Crystal record: RhNiGa9 (Pc)

The starting structure is that of Rh2Ga9 (Pc), with the Rh on one of its sites replaced by Ni.

VASP relaxed the atoms and the lattice in PBE, with PBE PAW potentials (Ni_pv, Ga_d, Rh_pv), a 520 eV cutoff, Gaussian smearing of 0.1 eV and 4×4×3 k-points along the computed cell's own vectors. The spins are collinear and spin–orbit coupling is left out, so no moment has an orbital part. An atom's moment is the part within a sphere round it, so the atoms' moments needn't add up to the cell's.

Computing times, on virtual CPUs of a shared server
Method | k-points | Work | Runs | Total CPU time
PBE (VASP) | 4×4×3 | 1 cell of 22 atoms, relaxed | 13 | 12 h
A total includes any relaxation, mostly from another method's geometry, and further runs for band edges, spin states, other properties or references, whose cells and meshes can differ.

The PBE formation energy is against the pure elements, each relaxed by the same method, and has no fitted corrections. In a test on known compounds, such values lay typically 0.05 eV per atom from measured enthalpies, and over 0.18 in one case of ten. It doesn't show whether the crystal is stable against other compounds.

Net spin moment of the 22-atom cell: PBE gives 0.00 μB
Formation energy: PBE gives −0.250 eV/atom
Volume: PBE gives 16.53 Å³ per atom

In PBE the state given has no atom with a moment of 0.1 μB or more, and no gap or one of under 0.1 eV. Its spins started with sizes of 1.5 μB on Ni. The crystal was first relaxed from a start with parallel spins, and one other pattern of signs was then tried at that geometry. That ended with much the same moments as the first. An order that wasn't tried may lie lower. The relaxation kept the symmetry of the atoms and their starting spins. Any distortions of under 0.02 Å were then averaged out.

The crystal is monoclinic (Pc). Its 22-atom cell in JSON:
{"lattice_angstrom": [[6.4158, 0.0, 0.0167], [0.0, 6.4228, 0.0], [-0.4765, 0.0, 8.8228]], "species": ["Ni", "Ni", "Ga", "Ga", "Ga", "Ga", "Ga", "Ga", "Ga", "Ga", "Ga", "Ga", "Ga", "Ga", "Ga", "Ga", "Ga", "Ga", "Ga", "Ga", "Rh", "Rh"], "fractional": [[0.2558, 0.6216, 0.3288], [0.2558, 0.3784, 0.8288], [0.0042, 0.7473, 0.4974], [0.0042, 0.2527, 0.9974], [0.1959, 0.638, 0.0436], [0.1959, 0.362, 0.5436], [0.5885, 0.7583, 0.2234], [0.5885, 0.2417, 0.7234], [0.3905, 0.7349, 0.7721], [0.3905, 0.2651, 0.2721], [0.5986, 0.553, 0.5006], [0.5986, 0.447, 0.0006], [0.3898, 0.9483, 0.4907], [0.3898, 0.0517, 0.9907], [0.8982, 0.4703, 0.2659], [0.8982, 0.5297, 0.7659], [0.0963, 0.0376, 0.7284], [0.0963, 0.9624, 0.2284], [0.8002, 0.1468, 0.4542], [0.8002, 0.8532, 0.9542], [0.7322, 0.8779, 0.6643], [0.7322, 0.1221, 0.1643]]}

Spin moments in μB, in the same order of atoms:
PBE: 0.00 0.00 0.00 0.00 0.00 0.00 0.00 0.00 0.00 0.00 0.00 0.00 0.00 0.00 0.00 0.00 0.00 0.00 0.00 0.00 0.00 0.00